Relaxed structures: Bi3SbSe3Te3

In a sheet of Bi3SbSe3Te3, a fraction x of the Bi atoms was replaced by As. Every composition used one cell of 10 atoms with 3 of these sites, and the atoms and the in-plane lattice relaxed.

A sheet of Bi3SbSe3Te3, relaxed in revPBE (SIESTA):
10
Lattice="4.3454 0 0 0 7.5376 0 0 0 20.4633" pbc="T T F"
Te 0 4.958 6.421
Se 2.173 1.315 6.689
Sb 0 2.494 8.184
Bi 2.173 6.303 8.204
Te 0 0.018 10.324
Te 2.173 3.753 10.261
Bi 0 5.026 12.415
Bi 2.173 1.253 12.486
Se 0 2.527 13.995
Se 2.173 6.273 13.975

A sheet of Bi2AsSbSe3Te3, relaxed in PBEsol (VASP):
10
Lattice="4.1016 0 0 0 7.1628 0 0 0 20.1639" pbc="T T F"
Te 0 4.759 6.384
Se 2.051 1.224 6.621
Sb 0 2.382 8.06
Bi 2.051 5.974 8.282
Te 2.051 3.487 10.202
Te 0 0.116 10.334
Bi 0 4.789 12.195
As 2.051 1.119 12.324
Se 0 2.171 13.599
Se 2.051 6.211 13.704

A sheet of Bi2AsSbSe3Te3, relaxed in revPBE (SIESTA):
10
Lattice="4.2505 0 0 0 7.4244 0 0 0 20.1639" pbc="T T F"
Te 0 4.949 6.303
Se 2.125 1.281 6.491
Sb 0 2.493 7.907
Bi 2.125 6.194 8.268
Te 2.125 3.654 10.175
Te 0 0.096 10.32
Bi 0 4.982 12.174
As 2.125 1.129 12.506
Se 0 2.254 13.749
Se 2.125 6.377 13.812

A sheet of BiAs2SbSe3Te3, relaxed in PBEsol (VASP):
10
Lattice="4.0246 0 0 0 7.0461 0 0 0 19.8884" pbc="T T F"
Te 0 4.895 6.483
Se 2.012 0.987 6.589
Sb 0 2.283 7.99
As 2.012 5.891 8.165
Te 2.012 3.538 9.973
Te 0 0.032 10.055
As 2.012 1.108 12.032
Bi 0 4.695 12.061
Se 0 2.12 13.403
Se 2.012 6.159 13.542

A sheet of BiAs2SbSe3Te3, relaxed in revPBE (SIESTA):
10
Lattice="4.1646 0 0 0 7.3306 0 0 0 19.8884" pbc="T T F"
Se 2.082 1.141 6.381
Te 0 5.049 6.425
Sb 0 2.362 7.782
As 2.082 6.036 8.206
Te 2.082 3.727 9.93
Te 0 0.051 10.071
Bi 0 4.918 12.024
As 2.082 1.104 12.254
Se 0 2.258 13.551
Se 2.082 6.343 13.67

A sheet of As3SbSe3Te3, relaxed in PBEsol (VASP):
10
Lattice="3.9288 0 0 0 6.8441 0 0 0 19.6129" pbc="T T F"
Te 0 4.685 6.265
Se 1.964 1.014 6.464
As 1.964 5.793 7.876
Sb 0 2.243 8.075
Te 1.964 3.483 10.034
Te 0 6.76 9.973
As 1.964 1.172 11.751
As 0 4.534 11.993
Se 0 2.259 13.193
Se 1.964 5.699 13.257

A sheet of As3SbSe3Te3, relaxed in revPBE (SIESTA):
10
Lattice="4.066 0 0 0 7.2843 0 0 0 19.6129" pbc="T T F"
Te 0 4.956 6.081
Se 2.033 1.118 6.309
As 2.033 6.224 7.535
Sb 0 2.333 8.094
Te 2.033 3.667 10.014
Te 0 7.268 9.958
As 2.033 1.411 11.644
As 0 4.79 12.352
Se 0 2.436 13.295
Se 2.033 5.86 13.599
